Relaxed structures: Ni4Zn3Ga

One point defect at a time was put into Ni4Zn3Ga: Ni vacancy (site 2 of 2); Ga vacancy. The perfect cell has 32 atoms. Its lattice was held, and the atoms relaxed.

Ni4Zn3Ga (Pmma), relaxed in r2SCAN:
{"group": "Pmma", "cell": {"a": 8.284, "b": 5.386, "c": 4.18}, "sites": [["Ga", "2d", 0, 0.5, 0.5], ["Ni", "4g", 0, 0.2521, 0], ["Ni", "4k", 0.25, 0.2523, 0.4298], ["Zn", "2c", 0, 0, 0.5], ["Zn", "2e", 0.25, 0, 0.937], ["Zn", "2f", 0.25, 0.5, 0.9374]]}

Ni4Zn3Ga (Pmma), relaxed in PBEsol:
{"group": "Pmma", "cell": {"a": 8.274, "b": 5.333, "c": 4.195}, "sites": [["Ga", "2d", 0, 0.5, 0.5], ["Ni", "4g", 0, 0.2518, 0], ["Ni", "4k", 0.25, 0.252, 0.416], ["Zn", "2c", 0, 0, 0.5], ["Zn", "2e", 0.25, 0, 0.9236], ["Zn", "2f", 0.25, 0.5, 0.9248]]}

A neutral Ni vacancy (site 2 of 2) in Ni4Zn3Ga (Pmma), 32-atom cell, relaxed in r2SCAN:
31
Lattice="0 5.3858 4.1803 0 -5.3858 4.1803 8.2841 0 0" pbc="T T T"
Zn 2.071 -0.002 0.181
Ni 6.213 -1.443 1.94
Ga 0.002 -2.684 2.083
Ga 4.14 -2.684 2.083
Zn 4.22 0.037 2.067
Zn 8.206 0.037 2.067
Ni 2.071 -1.339 2.295
Ni 2.071 1.355 2.305
Zn 6.213 0.023 3.982
Zn 6.213 2.647 3.974
Ni 0.038 -4.024 4.13
Ni 4.104 -4.024 4.13
Zn 6.213 -2.75 4.145
Ni 4.176 -1.355 4.162
Ni 8.25 -1.355 4.162
Ni 0.028 1.357 4.192
Ni 4.114 1.357 4.192
Ni 4.176 4.03 4.17
Ni 8.25 4.03 4.17
Zn 2.071 -2.68 4.364
Zn 2.071 -0.019 4.364
Zn 2.071 2.719 4.358
Ni 6.213 -1.302 6.128
Ni 6.213 1.344 6.118
Ga 4.192 -2.716 6.25
Ga 8.234 -2.716 6.25
Zn 0.009 -0.008 6.263
Zn 4.133 -0.008 6.263
Ni 2.071 1.366 6.44
Ni 2.071 -1.366 6.479
Zn 6.213 0.042 8.323

A neutral Ni vacancy (site 2 of 2) in Ni4Zn3Ga (Pmma), 32-atom cell, relaxed in PBEsol:
31
Lattice="0 5.3333 4.1946 0 -5.3333 4.1946 8.2738 0 0" pbc="T T T"
Zn 2.068 -0.002 0.263
Ni 6.205 -1.428 1.855
Zn 4.211 0.035 2.065
Zn 8.199 0.035 2.065
Ni 2.068 -1.326 2.391
Ni 2.068 1.341 2.398
Zn 6.205 0.018 3.916
Zn 6.205 2.629 3.912
Ni 0.04 -3.986 4.142
Ni 4.097 -3.986 4.142
Zn 6.205 -2.723 4.081
Ni 4.169 -1.34 4.174
Ni 8.242 -1.34 4.174
Ni 0.02 1.342 4.197
Ni 4.117 1.342 4.197
Ni 4.169 3.992 4.18
Ni 8.242 3.992 4.18
Zn 2.068 -2.655 4.456
Zn 2.068 -0.018 4.459
Zn 2.068 2.69 4.45
Ni 6.205 1.33 6.048
Ni 6.205 -1.289 6.058
Ga 4.184 -2.688 6.263
Ga 8.226 -2.688 6.263
Zn 0.008 -0.008 6.283
Zn 4.128 -0.008 6.283
Ga 0.003 2.676 6.283
Ga 4.134 2.676 6.283
Ni 2.068 1.351 6.544
Ni 2.068 -1.351 6.588
Zn 6.205 0.044 8.276

A neutral Ga vacancy in Ni4Zn3Ga (Pmma), 32-atom cell, relaxed in r2SCAN:
{"group": "C2/m", "cell": {"a": 8.361, "b": 10.772, "c": 8.284, "beta": 90.0}, "sites": [["Ga", "2a", 0, 0, 0], ["Ga", "2b", 0, 0.5, 0], ["Ga", "2d", 0, 0.5, 0.5], ["Ni", "8j", 0.0307, 0.3761, 0.2509], ["Ni", "8j", 0.0308, 0.1231, 0.2506], ["Ni", "8j", 0.2483, 0.3762, 0.5012], ["Ni", "8j", 0.2493, 0.3765, 0.0006], ["Zn", "4g", 0, 0.2493, 0], ["Zn", "4h", 0, 0.2425, 0.5], ["Zn", "4i", 0.2182, 0, 0.7436], ["Zn", "4i", 0.225, 0.5, 0.7479], ["Zn", "8j", 0.2222, 0.2493, 0.7491]]}

A neutral Ga vacancy in Ni4Zn3Ga (Pmma), 32-atom cell, relaxed in PBEsol:
{"group": "C2/m", "cell": {"a": 8.389, "b": 10.667, "c": 8.274, "beta": 90.0}, "sites": [["Ga", "2a", 0, 0, 0], ["Ga", "2b", 0, 0.5, 0], ["Ga", "2d", 0, 0.5, 0.5], ["Ni", "8j", 0.0423, 0.1233, 0.2499], ["Ni", "8j", 0.0425, 0.376, 0.2509], ["Ni", "8j", 0.2483, 0.3761, 0.5018], ["Ni", "8j", 0.2498, 0.3764, 0.0012], ["Zn", "4g", 0, 0.2498, 0], ["Zn", "4h", 0, 0.2417, 0.5], ["Zn", "4i", 0.207, 0, 0.7417], ["Zn", "4i", 0.2142, 0.5, 0.7486], ["Zn", "8j", 0.2113, 0.2494, 0.7491]]}
